Relaxed structures: IrPb

In IrPb, every Pb atom was replaced by Si or Ga. Each began in the structure of IrPb, and the atoms and the lattice relaxed within its symmetry.

IrPb (P63/mmc), relaxed in r2SCAN (VASP):
{"group": "P6_3/mmc", "cell": {"a": 4.149, "c": 5.663}, "sites": [["Ir", "2a", 0, 0, 0], ["Pb", "2d", "1/3", "2/3", 0.75]]}

IrPb (P63/mmc), relaxed in PBEsol (GPAW):
{"group": "P6_3/mmc", "cell": {"a": 4.12, "c": 5.603}, "sites": [["Ir", "2a", 0, 0, 0], ["Pb", "2d", "1/3", "2/3", 0.75]]}

IrPb (P63/mmc), relaxed in TM (VASP):
{"group": "P6_3/mmc", "cell": {"a": 4.129, "c": 5.626}, "sites": [["Ir", "2a", 0, 0, 0], ["Pb", "2d", "1/3", "2/3", 0.75]]}

IrPb (P63/mmc), relaxed in r2SCAN+rVV10 (VASP):
{"group": "P6_3/mmc", "cell": {"a": 4.132, "c": 5.655}, "sites": [["Ir", "2a", 0, 0, 0], ["Pb", "2d", "1/3", "2/3", 0.75]]}

IrPb (P63/mmc), relaxed in HSE06 (VASP):
{"group": "P6_3/mmc", "cell": {"a": 4.099, "c": 5.701}, "sites": [["Ir", "2a", 0, 0, 0], ["Pb", "2d", "1/3", "2/3", 0.75]]}

IrPb (P63/mmc), relaxed in optB88-vdW (SIESTA):
{"group": "P6_3/mmc", "cell": {"a": 4.211, "c": 5.682}, "sites": [["Ir", "2a", 0, 0, 0], ["Pb", "2d", "1/3", "2/3", 0.75]]}

IrSi (P63/mmc), unstable to distortion according to a learned potential, relaxed in r2SCAN (VASP):
{"group": "P6_3/mmc", "cell": {"a": 3.573, "c": 5.433}, "sites": [["Ir", "2a", 0, 0, 0], ["Si", "2d", "1/3", "2/3", 0.75]]}

IrSi (P63/mmc), unstable to distortion according to a learned potential, relaxed in PBEsol (GPAW):
{"group": "P6_3/mmc", "cell": {"a": 3.565, "c": 5.409}, "sites": [["Ir", "2a", 0, 0, 0], ["Si", "2d", "1/3", "2/3", 0.75]]}

IrSi (P63/mmc), unstable to distortion according to a learned potential, relaxed in optB88-vdW (SIESTA):
{"group": "P6_3/mmc", "cell": {"a": 3.612, "c": 5.496}, "sites": [["Ir", "2a", 0, 0, 0], ["Si", "2d", "1/3", "2/3", 0.75]]}

IrGa (P63/mmc), unstable to distortion according to a learned potential, relaxed in r2SCAN (VASP):
{"group": "P6_3/mmc", "cell": {"a": 3.534, "c": 5.876}, "sites": [["Ga", "2d", "1/3", "2/3", 0.75], ["Ir", "2a", 0, 0, 0]]}

IrGa (P63/mmc), unstable to distortion according to a learned potential, relaxed in PBEsol (GPAW):
{"group": "P6_3/mmc", "cell": {"a": 3.528, "c": 5.868}, "sites": [["Ga", "2d", "1/3", "2/3", 0.75], ["Ir", "2a", 0, 0, 0]]}

IrGa (P63/mmc), unstable to distortion according to a learned potential, relaxed in rSCAN (GPAW):
{"group": "P6_3/mmc", "cell": {"a": 3.521, "c": 5.895}, "sites": [["Ga", "2d", "1/3", "2/3", 0.75], ["Ir", "2a", 0, 0, 0]]}

IrGa (P63/mmc), unstable to distortion according to a learned potential, relaxed in TM (VASP):
{"group": "P6_3/mmc", "cell": {"a": 3.471, "c": 5.976}, "sites": [["Ga", "2d", "1/3", "2/3", 0.75], ["Ir", "2a", 0, 0, 0]]}

IrGa (P63/mmc), unstable to distortion according to a learned potential, relaxed in r2SCAN+rVV10 (VASP):
{"group": "P6_3/mmc", "cell": {"a": 3.516, "c": 5.883}, "sites": [["Ga", "2d", "1/3", "2/3", 0.75], ["Ir", "2a", 0, 0, 0]]}

IrGa (P63/mmc), unstable to distortion according to a learned potential, relaxed in HSE06 (VASP):
{"group": "P6_3/mmc", "cell": {"a": 3.481, "c": 6.011}, "sites": [["Ga", "2d", "1/3", "2/3", 0.75], ["Ir", "2a", 0, 0, 0]]}

IrGa (P63/mmc), unstable to distortion according to a learned potential, relaxed in optB88-vdW (SIESTA):
{"group": "P6_3/mmc", "cell": {"a": 3.601, "c": 5.909}, "sites": [["Ga", "2d", "1/3", "2/3", 0.75], ["Ir", "2a", 0, 0, 0]]}
